Crystal record: MnCoPd2 (C2/m)

This crystal was modelled from MnCoNi2 (C2/m; itself made from NiFe by substitution) by replacing Ni by Pd.

Method
We optimised the atoms and lattice with plane-wave PBEsol in GPAW, keeping the symmetry. For comparison we relaxed it with the machine-learned potential PET-OMat-S.

Computing times, on virtual CPUs of a shared Intel Xeon server
Method | k-points | One run
PBEsol (GPAW) | 17×17×10 | 17 min on 8 CPUs
PET-OMat-S | n/a | under 1 s on 1 CPU
One run is the wall time to compute the 4-atom cell from scratch, at fixed geometry with those k-points, plus any analysis of its bands, orbitals and charges, which differs between methods.

The formation energy's elemental references include antiferromagnetic fcc Mn. The Fermi velocity is from interpolated bands, which at times puts it 10 to 20% too low. The density of states is a broadened average over interpolated bands, and can be 20% or more from the value at the Fermi level itself. The spins were started parallel, and another order may lie lower.

Structure
The crystal is monoclinic (C2/m). Its primitive cell in POSCAR format:
MnCoPd2
1.0
4.3576 -1.3586 -0.0378
4.3576 1.3586 -0.0378
-0.8208 0 4.5606
Mn Co Pd
1 1 2
Direct
0.5 0.5 0.5
0 0 0
0.7477 0.7477 0.2449
0.2523 0.2523 0.7551

Properties
Property | PBEsol | PET-OMat-S
Formation energy (eV/atom) | 0.081 | −0.008
Spin moment per atom (μB) | 1.52 | n/a
Volume per atom (Å³) | 13.48 | 14.05
Bulk modulus (GPa) | n/a | 139
Density of states at E_F (states/eV per atom) | 0.97 | n/a
Mean Fermi velocity (10⁵ m/s) | 2.9 | n/a

It has no band gap in PBEsol, and the states at the Fermi level are mainly Co d and Pd d.

Stability
At 0 K, PET-OMat-S finds no imaginary vibration in a supercell of 32 atoms. In PBEsol it is unstable against its elements.